Relaxed structures: SiGe7

In SiGe7, one Ge atom in 56 (next to 4 Ge) was replaced by C, Al or P. All runs used one cell of 64 atoms, in which the atoms and the lattice relaxed.

C substituting for Ge (next to 4 Ge) in SiGe7 (P-43m), 1 in 56, relaxed in PBE:
{"group": "P-42m", "cell": {"a": 11.361, "c": 11.371}, "sites": [["C", "1d", 0.5, 0.5, 0], ["Ge", "1a", 0, 0, 0], ["Ge", "1b", 0.5, 0.5, 0.5], ["Ge", "1c", 0, 0, 0.5], ["Ge", "2e", 0, 0.5, 0], ["Ge", "2f", 0, 0.5, 0.5], ["Ge", "4n", 0.1266, 0.1266, 0.3768], ["Ge", "4n", 0.1298, 0.1298, 0.8772], ["Ge", "4n", 0.373, 0.373, 0.3767], ["Ge", "4n", 0.3915, 0.3915, 0.8939], ["Ge", "8o", 0.0005, 0.2501, 0.7502], ["Ge", "8o", 0.1269, 0.3733, 0.1237], ["Ge", "8o", 0.1293, 0.3738, 0.6264], ["Ge", "8o", 0.2559, 0.4995, 0.2444], ["Si", "4n", 0.2501, 0.2501, 0.5009], ["Si", "4n", 0.2561, 0.2561, 0.0009]]}

Al substituting for Ge (next to 4 Ge) in SiGe7 (P-43m), 1 in 56, relaxed in PBE:
{"group": "P-42m", "cell": {"a": 11.438, "c": 11.422}, "sites": [["Al", "1d", 0.5, 0.5, 0], ["Ge", "1a", 0, 0, 0], ["Ge", "1b", 0.5, 0.5, 0.5], ["Ge", "1c", 0, 0, 0.5], ["Ge", "2e", 0, 0.5, 0], ["Ge", "2f", 0, 0.5, 0.5], ["Ge", "4n", 0.126, 0.126, 0.8769], ["Ge", "4n", 0.1268, 0.1268, 0.3764], ["Ge", "4n", 0.3735, 0.3735, 0.8781], ["Ge", "4n", 0.3737, 0.3737, 0.3755], ["Ge", "8o", 0, 0.2503, 0.7503], ["Ge", "8o", 0.1264, 0.3736, 0.6231], ["Ge", "8o", 0.1274, 0.3735, 0.1232], ["Ge", "8o", 0.2503, 0.4983, 0.7505], ["Si", "4n", 0.2497, 0.2497, 0.9983], ["Si", "4n", 0.2503, 0.2503, 0.4997]]}

P substituting for Ge (next to 4 Ge) in SiGe7 (P-43m), 1 in 56, relaxed in PBE:
{"group": "P-42m", "cell": {"a": 11.444, "c": 11.449}, "sites": [["Ge", "1a", 0, 0, 0], ["Ge", "1b", 0.5, 0.5, 0.5], ["Ge", "1c", 0, 0, 0.5], ["Ge", "2e", 0, 0.5, 0], ["Ge", "2f", 0, 0.5, 0.5], ["Ge", "4n", 0.1265, 0.1265, 0.3769], ["Ge", "4n", 0.1276, 0.1276, 0.8764], ["Ge", "4n", 0.3731, 0.3731, 0.3776], ["Ge", "4n", 0.3751, 0.3751, 0.8778], ["Ge", "8o", 0.0001, 0.2497, 0.7498], ["Ge", "8o", 0.1258, 0.3732, 0.1235], ["Ge", "8o", 0.1272, 0.3729, 0.624], ["Ge", "8o", 0.2504, 0.4981, 0.2496], ["P", "1d", 0.5, 0.5, 0], ["Si", "4n", 0.2497, 0.2497, 0.5002], ["Si", "4n", 0.2508, 0.2508, 0.002]]}
